Relaxed structures: MgIrAs2

In MgIrAs2, every Ir atom was replaced by Mn, Rh or Pt. Each began in the structure of MgIrAs2, and the atoms and the lattice relaxed within its symmetry.

MgMnAs2 (R3m), held on the lattice of MgIrAs2, spin-polarized, relaxed in PBE (GPAW):
{"group": "R3m", "cell": {"a": 4.065, "c": 20.076}, "sites": [["As", "3a", 0, 0, 0.1371], ["As", "3a", 0, 0, 0.6128], ["Mg", "3a", 0, 0, 0.002], ["Mn", "3a", 0, 0, 0.4982]]}
